Relaxed structures: SrScSb

In SrScSb, one Sc atom in 8 was replaced by Mg, Ti or Hf. All runs used one cell of 24 atoms, in which the atoms and the lattice relaxed.

SrScSb (P4/nmm), relaxed in HISS:
{"group": "P4/nmm", "origin": 2, "cell": {"a": 4.525, "c": 8.761}, "sites": [["Sb", "2c", 0.25, 0.25, 0.7615], ["Sc", "2a", 0.25, 0.75, 0], ["Sr", "2c", 0.25, 0.25, 0.3411]]}

SrScSb (P4/nmm), relaxed in HSE06:
{"group": "P4/nmm", "origin": 2, "cell": {"a": 4.537, "c": 8.751}, "sites": [["Sb", "2c", 0.25, 0.25, 0.7622], ["Sc", "2a", 0.25, 0.75, 0], ["Sr", "2c", 0.25, 0.25, 0.3416]]}

Mg substituting for Sc in SrScSb (P4/nmm), 1 in 8, relaxed in PBEsol:
{"group": "I-4m2", "cell": {"a": 9.07, "c": 16.99}, "sites": [["Mg", "2a", 0, 0, 0], ["Sb", "8i", 0, 0.2514, 0.6159], ["Sb", "8i", 0, 0.2518, 0.117], ["Sc", "2b", 0, 0, 0.5], ["Sc", "4f", 0, 0.5, 0.0008], ["Sc", "8g", 0.2482, 0.2482, 0], ["Sr", "8i", 0, 0.2492, 0.3263], ["Sr", "8i", 0, 0.2498, 0.8267]]}

Mg substituting for Sc in SrScSb (P4/nmm), 1 in 8, relaxed in r2SCAN:
{"group": "I-4m2", "cell": {"a": 9.162, "c": 17.233}, "sites": [["Mg", "2a", 0, 0, 0], ["Sb", "8i", 0, 0.2508, 0.6166], ["Sb", "8i", 0, 0.2518, 0.1184], ["Sc", "2b", 0, 0, 0.5], ["Sc", "4f", 0, 0.5, 0.0004], ["Sc", "8g", 0.2466, 0.2466, 0], ["Sr", "8i", 0, 0.2498, 0.8279], ["Sr", "8i", 0, 0.2502, 0.3273]]}

Mg substituting for Sc in SrScSb (P4/nmm), 1 in 8, relaxed in HISS:
{"group": "I-4m2", "cell": {"a": 9.082, "c": 17.462}, "sites": [["Mg", "2a", 0, 0, 0], ["Sb", "8i", 0, 0.2507, 0.6169], ["Sb", "8i", 0, 0.252, 0.1181], ["Sc", "2b", 0, 0, 0.5], ["Sc", "4f", 0, 0.5, 0.5003], ["Sc", "8g", 0.2466, 0.2466, 0], ["Sr", "8i", 0, 0.2492, 0.8295], ["Sr", "8i", 0, 0.2501, 0.3292]]}

Mg substituting for Sc in SrScSb (P4/nmm), 1 in 8, relaxed in HSE06:
{"group": "I-4m2", "cell": {"a": 9.105, "c": 17.437}, "sites": [["Mg", "2a", 0, 0, 0], ["Sb", "8i", 0, 0.2508, 0.6166], ["Sb", "8i", 0, 0.252, 0.1179], ["Sc", "2b", 0, 0, 0.5], ["Sc", "4f", 0, 0.5, 0.5002], ["Sc", "8g", 0.2465, 0.2465, 0], ["Sr", "8i", 0, 0.2494, 0.8292], ["Sr", "8i", 0, 0.2499, 0.3289]]}

Ti substituting for Sc in SrScSb (P4/nmm), 1 in 8, spin-polarized, relaxed in PBEsol:
{"group": "I-4m2", "cell": {"a": 8.997, "c": 17.097}, "sites": [["Sb", "8i", 0, 0.2466, 0.1186], ["Sb", "8i", 0, 0.25, 0.6141], ["Sc", "2b", 0, 0, 0.5], ["Sc", "4f", 0, 0.5, 0.0016], ["Sc", "8g", 0.2409, 0.2409, 0], ["Sr", "8i", 0, 0.2488, 0.3273], ["Sr", "8i", 0, 0.251, 0.8277], ["Ti", "2a", 0, 0, 0]]}

Ti substituting for Sc in SrScSb (P4/nmm), 1 in 8, spin-polarized, relaxed in HISS (doubtful):
{"group": "I-4m2", "cell": {"a": 9.093, "c": 17.298}, "sites": [["Sb", "8i", 0, 0.2467, 0.121], ["Sb", "8i", 0, 0.2474, 0.6152], ["Sc", "2b", 0, 0, 0.5], ["Sc", "4f", 0, 0.5, 0.0021], ["Sc", "8g", 0.2388, 0.2388, 0], ["Sr", "8i", 0, 0.2487, 0.3275], ["Sr", "8i", 0, 0.25, 0.8285], ["Ti", "2a", 0, 0, 0]]}

Ti substituting for Sc in SrScSb (P4/nmm), 1 in 8, spin-polarized, relaxed in HSE06 (doubtful):
{"group": "I-4m2", "cell": {"a": 9.091, "c": 17.306}, "sites": [["Sb", "8i", 0, 0.2476, 0.1194], ["Sb", "8i", 0, 0.2498, 0.615], ["Sc", "2b", 0, 0, 0.5], ["Sc", "4f", 0, 0.5, 0.0012], ["Sc", "8g", 0.241, 0.241, 0], ["Sr", "8i", 0, 0.2483, 0.3279], ["Sr", "8i", 0, 0.2496, 0.8285], ["Ti", "2a", 0, 0, 0]]}

Hf substituting for Sc in SrScSb (P4/nmm), 1 in 8, relaxed in PBEsol:
{"group": "I-4m2", "cell": {"a": 9.013, "c": 17.131}, "sites": [["Hf", "2a", 0, 0, 0], ["Sb", "8i", 0, 0.249, 0.1197], ["Sb", "8i", 0, 0.25, 0.614], ["Sc", "2b", 0, 0, 0.5], ["Sc", "4f", 0, 0.5, 0.0016], ["Sc", "8g", 0.2424, 0.2424, 0], ["Sr", "8i", 0, 0.2495, 0.3271], ["Sr", "8i", 0, 0.2506, 0.8281]]}

Hf substituting for Sc in SrScSb (P4/nmm), 1 in 8, relaxed in r2SCAN:
{"group": "I-4m2", "cell": {"a": 9.117, "c": 17.33}, "sites": [["Hf", "2a", 0, 0, 0], ["Sb", "8i", 0, 0.2493, 0.1203], ["Sb", "8i", 0, 0.2503, 0.6153], ["Sc", "2b", 0, 0, 0.5], ["Sc", "4f", 0, 0.5, 0.0015], ["Sc", "8g", 0.2427, 0.2427, 0], ["Sr", "8i", 0, 0.2495, 0.3278], ["Sr", "8i", 0, 0.2501, 0.8289]]}

Hf substituting for Sc in SrScSb (P4/nmm), 1 in 8, relaxed in HISS:
{"group": "I-4m2", "cell": {"a": 9.056, "c": 17.458}, "sites": [["Hf", "2a", 0, 0, 0], ["Sb", "8i", 0, 0.2495, 0.1193], ["Sb", "8i", 0, 0.2501, 0.6164], ["Sc", "2b", 0, 0, 0.5], ["Sc", "4f", 0, 0.5, 0.001], ["Sc", "8g", 0.2444, 0.2444, 0], ["Sr", "8i", 0, 0.2493, 0.3286], ["Sr", "8i", 0, 0.2498, 0.8301]]}

Hf substituting for Sc in SrScSb (P4/nmm), 1 in 8, relaxed in HSE06:
{"group": "I-4m2", "cell": {"a": 9.076, "c": 17.443}, "sites": [["Hf", "2a", 0, 0, 0], ["Sb", "8i", 0, 0.2494, 0.1191], ["Sb", "8i", 0, 0.2503, 0.6158], ["Sc", "2b", 0, 0, 0.5], ["Sc", "4f", 0, 0.5, 0.0013], ["Sc", "8g", 0.2443, 0.2443, 0], ["Sr", "8i", 0, 0.2493, 0.3285], ["Sr", "8i", 0, 0.2498, 0.8297]]}
